Relaxed structures: TaMoS3Se

In TaMoS3Se, one Mo atom in 4 was replaced by Nb, Sb or Re. All runs used one cell of 24 atoms, in which the atoms and the lattice relaxed.

Nb substituting for Mo in TaMoS3Se (P3m1), 1 in 4, relaxed in PBE+D3(BJ) (VASP):
{"group": "P3m1", "cell": {"a": 6.562, "c": 12.123}, "sites": [["Mo", "3d", 0.0013, 0.5007, 0.7475], ["Nb", "1a", 0, 0, 0.7473], ["S", "1a", 0, 0, 0.3858], ["S", "1c", "2/3", "1/3", 0.6232], ["S", "1c", "2/3", "1/3", 0.8715], ["S", "3d", 0.1692, 0.3385, 0.8734], ["S", "3d", 0.1695, 0.3391, 0.6212], ["S", "3d", 0.5002, 0.0003, 0.3861], ["Se", "1a", 0, 0, 0.1137], ["Se", "3d", 0.5, 0, 0.1134], ["Ta", "1c", "2/3", "1/3", 0.2583], ["Ta", "3d", 0.1667, 0.3335, 0.2585]]}

Sb substituting for Mo in TaMoS3Se (P3m1), 1 in 4, relaxed in PBE+D3(BJ) (VASP):
{"group": "P3m1", "cell": {"a": 6.679, "c": 12.067}, "sites": [["Mo", "3d", 0.0065, 0.5032, 0.7472], ["S", "1a", 0, 0, 0.3849], ["S", "1c", "2/3", "1/3", 0.6247], ["S", "1c", "2/3", "1/3", 0.8699], ["S", "3d", 0.1777, 0.3554, 0.8755], ["S", "3d", 0.1783, 0.3566, 0.6184], ["S", "3d", 0.5003, 0.0007, 0.3853], ["Sb", "1a", 0, 0, 0.7461], ["Se", "1a", 0, 0, 0.1155], ["Se", "3d", 0.5003, 0.0006, 0.1148], ["Ta", "1c", "2/3", "1/3", 0.2587], ["Ta", "3d", 0.1675, 0.3349, 0.2588]]}

Re substituting for Mo in TaMoS3Se (P3m1), 1 in 4, relaxed in PBE+D3(BJ) (VASP):
{"group": "P3m1", "cell": {"a": 6.512, "c": 12.068}, "sites": [["Mo", "3d", 0.5007, 0.0015, 0.7469], ["Re", "1a", 0, 0, 0.747], ["S", "1a", 0, 0, 0.3876], ["S", "1c", "2/3", "1/3", 0.6194], ["S", "1c", "2/3", "1/3", 0.8744], ["S", "3d", 0.1651, 0.3302, 0.621], ["S", "3d", 0.1652, 0.3304, 0.8729], ["S", "3d", 0.5001, 0.0002, 0.3879], ["Se", "1a", 0, 0, 0.1133], ["Se", "3d", 0.0001, 0.5, 0.1129], ["Ta", "1c", "2/3", "1/3", 0.2584], ["Ta", "3d", 0.1669, 0.3338, 0.2585]]}
